Relaxed structures: IrIn2

Films of IrIn2 with (010) faces were cut to different thicknesses. Each has the bulk's composition, and bare surfaces. The in-plane lattice was held at the bulk's, and all atoms relaxed.

IrIn2 (Fddd), relaxed in PBE (Quantum ESPRESSO):
{"group": "Fddd", "origin": 2, "cell": {"a": 5.412, "b": 9.945, "c": 18.31}, "sites": [["In", "16f", 0.125, 0.2808, 0.625], ["In", "16g", 0.125, 0.125, 0.0396], ["Ir", "16g", 0.125, 0.125, 0.4941]]}

The (010) surface of IrIn2 (Fddd), 5.0 Å film, relaxed in PBE (Quantum ESPRESSO):
12
Lattice="9.5463 0.0016 0 -1.5347 5.1894 0 0 0 17.3685" pbc="T T F"
In 4.773 0.001 6.551
In 7.141 2.112 7.227
In 0.871 3.079 7.227
Ir 2.463 0.594 7.678
Ir 5.548 4.597 7.678
In 0 0 8.57
In 4.006 2.596 8.799
Ir 1.543 2.002 9.69
Ir 6.469 3.189 9.69
In 6.411 0.485 10.142
In 1.6 4.706 10.142
In -0.767 2.595 10.817

The (010) surface of IrIn2 (Fddd), 7.5 Å film, relaxed in PBE (Quantum ESPRESSO):
18
Lattice="9.5463 0.0016 0 -1.5347 5.1894 0 0 0 19.8582" pbc="T T F"
In 4.773 0.001 6.439
In 7.115 2.28 7.286
In 0.897 2.911 7.286
Ir 2.428 0.491 7.57
Ir 5.583 4.7 7.57
In 4.006 2.596 8.345
In 0 0 8.743
In 6.407 0.484 9.929
Ir 1.664 1.903 9.929
Ir 6.348 3.288 9.929
In 1.605 4.707 9.929
In -0.767 2.595 11.115
In 4.006 2.596 11.513
Ir 6.474 1.688 12.289
Ir 1.538 3.503 12.289
In 1.569 0.64 12.572
In 6.443 4.551 12.572
In 4.773 0.001 13.419

The (010) surface of IrIn2 (Fddd), 10.0 Å film, relaxed in PBE (Quantum ESPRESSO):
24
Lattice="9.5463 0.0016 0 -1.5347 5.1894 0 0 0 22.348" pbc="T T F"
In 4.773 0.001 6.444
In 7.111 2.285 7.279
In 0.901 2.906 7.279
Ir 2.453 0.457 7.624
Ir 5.558 4.734 7.624
In 4.006 2.596 8.348
In 0 0 8.706
Ir 1.714 1.845 9.899
Ir 6.297 3.346 9.899
In 6.272 0.558 10.003
In 1.74 4.633 10.003
In -0.767 2.595 10.824
In 4.006 2.596 11.524
In 1.498 0.558 12.345
In 6.513 4.633 12.345
Ir 6.488 1.846 12.449
Ir 1.524 3.345 12.449
In 4.773 0.001 13.642
In -0.767 2.595 14
Ir 7.227 0.458 14.724
Ir 0.785 4.733 14.724
In 2.338 2.284 15.069
In 5.674 2.907 15.069
In 0 0 15.904
